Relaxed structures: V2FePd

One point defect at a time was put into V2FePd: Fe vacancy; V-on-Fe antisite. The perfect cell has 32 atoms. Its lattice was held, and the atoms relaxed.

A neutral Fe vacancy in V2FePd (P4/mmm), 32-atom cell, relaxed in PBE (GPAW):
{"group": "I4/mmm", "cell": {"a": 7.657, "c": 14.256}, "sites": [["Fe", "2b", 0, 0, 0.5], ["Fe", "4c", 0, 0.5, 0], ["Fe", "8h", 0.2484, 0.2484, 0.5], ["Pd", "4d", 0, 0.5, 0.25], ["Pd", "4e", 0, 0, 0.2414], ["Pd", "8f", 0.25, 0.25, 0.25], ["V", "16n", 0, 0.2454, 0.3869], ["V", "16n", 0, 0.251, 0.1056]]}

A neutral V-on-Fe antisite in V2FePd (P4/mmm), 32-atom cell, relaxed in PBE (GPAW):
{"group": "I4/mmm", "cell": {"a": 7.657, "c": 14.256}, "sites": [["Fe", "2b", 0, 0, 0.5], ["Fe", "4c", 0, 0.5, 0], ["Fe", "8h", 0.2443, 0.2443, 0.5], ["Pd", "4d", 0, 0.5, 0.25], ["Pd", "4e", 0, 0, 0.2405], ["Pd", "8f", 0.25, 0.25, 0.25], ["V", "2a", 0, 0, 0], ["V", "16n", 0, 0.2434, 0.3878], ["V", "16n", 0, 0.2582, 0.109]]}
